Relaxed structures: GeS

In GeS, every S atom was replaced by O, Se or Te. Each began in the structure of GeS, and the atoms and the lattice relaxed within its symmetry.

GeS (P4/nmm), unstable to distortion according to a learned potential, relaxed in r2SCAN+rVV10 (VASP):
{"group": "P4/nmm", "origin": 2, "cell": {"a": 3.835, "c": 5.608}, "sites": [["Ge", "2c", 0.25, 0.25, 0.7859], ["S", "2c", 0.25, 0.25, 0.2145]]}

GeS (P4/nmm), unstable to distortion according to a learned potential, relaxed in rev-vdW-DF2 (VASP):
{"group": "P4/nmm", "origin": 2, "cell": {"a": 3.844, "c": 5.49}, "sites": [["Ge", "2c", 0.25, 0.25, 0.7729], ["S", "2c", 0.25, 0.25, 0.2313]]}

GeO (P4/nmm), unstable to distortion according to a learned potential, relaxed in r2SCAN+rVV10 (VASP):
{"group": "P4/nmm", "origin": 2, "cell": {"a": 3.17, "c": 5.579}, "sites": [["Ge", "2c", 0.25, 0.25, 0.7826], ["O", "2c", 0.25, 0.25, 0.1237]]}

GeO (P4/nmm), unstable to distortion according to a learned potential, relaxed in rev-vdW-DF2 (VASP):
{"group": "P4/nmm", "origin": 2, "cell": {"a": 3.209, "c": 5.617}, "sites": [["Ge", "2c", 0.25, 0.25, 0.7835], ["O", "2c", 0.25, 0.25, 0.1265]]}

GeSe (I4/mmm), unstable to distortion according to a learned potential, relaxed in r2SCAN+rVV10 (VASP):
{"group": "I4/mmm", "cell": {"a": 3.955, "c": 5.592}, "sites": [["Ge", "2a", 0, 0, 0], ["Se", "2b", 0, 0, 0.5]]}

GeSe (started in I4/mmm), unstable to distortion according to a learned potential, relaxed in rev-vdW-DF2 (VASP):
{"group": "Fm-3m", "cell": {"a": 5.64}, "sites": [["Ge", "4b", 0, 0, 0.5], ["Se", "4a", 0, 0, 0]]}

GeTe (Fm-3m), relaxed in r2SCAN+rVV10 (VASP):
{"group": "Fm-3m", "cell": {"a": 5.938}, "sites": [["Ge", "4a", 0, 0, 0], ["Te", "4b", 0, 0, 0.5]]}

GeTe (started in Fm-3m), relaxed in LDA (GPAW):
{"group": "I4/mmm", "cell": {"a": 4.131, "c": 5.846}, "sites": [["Ge", "2a", 0, 0, 0], ["Te", "2b", 0, 0, 0.5]]}
